Relaxed structures: CdSn3Zn2O6

One point defect at a time was put into CdSn3Zn2O6: Sn vacancy (site 1 of 3); O interstitial. The perfect cell has 24 atoms. Its lattice was held, and the atoms relaxed.

CdSn3Zn2O6 (Cm), relaxed in r2SCAN+D3(BJ):
{"group": "Cm", "cell": {"a": 14.172, "b": 5.406, "c": 5.269, "beta": 99.24}, "sites": [["Cd", "2a", 0.0296, 0.5, 0.8495], ["O", "4b", 0.0861, 0.2417, 0.1831], ["O", "4b", 0.2516, 0.2529, 0.4865], ["O", "4b", 0.4073, 0.2594, 0.8471], ["Sn", "2a", 0.1329, 0.5, 0.4683], ["Sn", "2a", 0.2016, 0, 0.1779], ["Sn", "2a", 0.3756, 0.5, 0.5404], ["Zn", "2a", 0.3048, 0, 0.7996], ["Zn", "2a", 0.4656, 0.5, 0.1308]]}

CdSn3Zn2O6 (Cm), relaxed in r2SCAN+rVV10:
{"group": "Cm", "cell": {"a": 14.165, "b": 5.403, "c": 5.273, "beta": 99.42}, "sites": [["Cd", "2a", 0.0296, 0.5, 0.8493], ["O", "4b", 0.0859, 0.2417, 0.1831], ["O", "4b", 0.2517, 0.2528, 0.4864], ["O", "4b", 0.4073, 0.2593, 0.8474], ["Sn", "2a", 0.1329, 0.5, 0.4685], ["Sn", "2a", 0.2015, 0, 0.1775], ["Sn", "2a", 0.3758, 0.5, 0.5405], ["Zn", "2a", 0.3046, 0, 0.7993], ["Zn", "2a", 0.4656, 0.5, 0.1311]]}

A neutral O interstitial in CdSn3Zn2O6 (Cm), 24-atom cell, relaxed in r2SCAN+D3(BJ):
25
Lattice="1.338 5.4063 5.0966 1.338 -5.4063 5.0966 6.4759 2.7031 -2.8768" pbc="T T T"
O 1.504 1.295 0.243
Sn 5.318 0.002 0.966
O 4.069 4.081 1.215
O 3.917 -1.389 1.54
O 3.873 1.385 1.508
O 6.555 -1.398 1.747
Sn 2.202 -0.009 1.695
O 6.643 3.981 1.666
O 6.521 1.403 1.797
Sn 5.216 -2.831 2.601
Sn 5.155 2.836 2.584
Cd 7.921 5.393 2.949
Cd 7.758 -0.001 3.13
O 6.274 5.44 4.198
Zn 1.754 -0.03 4.251
Zn 4.3 -2.751 5.098
Zn 4.419 2.746 5.107
O 3.02 1.278 5.275
O 2.98 4.13 5.275
O 2.885 -1.314 5.354
Sn 6.968 0.006 5.659
O 5.453 1.328 6.353
Sn 3.746 0 6.711
O 8.024 1.435 6.731
Zn 3.13 0.016 9.26

A neutral O interstitial in CdSn3Zn2O6 (Cm), 24-atom cell, relaxed in rVV10:
25
Lattice="1.3707 5.5206 5.186 1.3707 -5.5206 5.186 6.6025 2.7603 -2.9189" pbc="T T T"
O 1.535 1.315 0.24
Sn 5.418 0.008 0.984
O 4.155 4.159 1.218
O 3.995 -1.418 1.574
O 3.942 1.414 1.55
Sn 2.237 -0.014 1.742
O 6.787 4.066 1.698
O 6.691 -1.423 1.773
O 6.65 1.433 1.847
Sn 5.257 2.906 2.648
Sn 5.333 -2.901 2.659
Cd 8.075 5.506 3.012
Cd 7.917 -0.009 3.165
Zn 1.791 -0.03 4.341
O 6.396 5.598 4.272
Zn 4.394 -2.814 5.21
Zn 4.511 2.803 5.226
O 2.946 -1.343 5.447
O 3.081 1.308 5.381
O 3.042 4.209 5.375
Sn 7.128 0.004 5.741
O 5.578 1.355 6.455
Sn 3.835 -0.003 6.837
O 8.209 1.467 6.837
Zn 3.209 0.007 9.423

A neutral O interstitial in CdSn3Zn2O6 (Cm), 24-atom cell, relaxed in r2SCAN+rVV10:
25
Lattice="1.3319 5.4027 5.1025 1.3319 -5.4027 5.1025 6.4678 2.7014 -2.8858" pbc="T T T"
O 1.501 1.295 0.24
Sn 5.308 0.002 0.959
O 4.061 4.077 1.215
O 3.909 -1.389 1.541
O 3.865 1.383 1.507
O 6.546 -1.397 1.744
Sn 2.193 -0.009 1.695
O 6.633 3.98 1.665
O 6.512 1.403 1.791
Sn 5.206 -2.828 2.603
Sn 5.146 2.833 2.586
Cd 7.906 5.391 2.951
Cd 7.742 0 3.13
O 6.254 5.431 4.196
Zn 1.747 -0.03 4.254
Zn 4.291 -2.748 5.103
Zn 4.411 2.744 5.111
O 3.012 1.278 5.277
O 2.972 4.128 5.277
O 2.876 -1.313 5.358
Sn 6.953 0.006 5.661
O 5.44 1.327 6.36
Sn 3.732 0.001 6.717
O 8.007 1.433 6.737
Zn 3.116 0.017 9.269
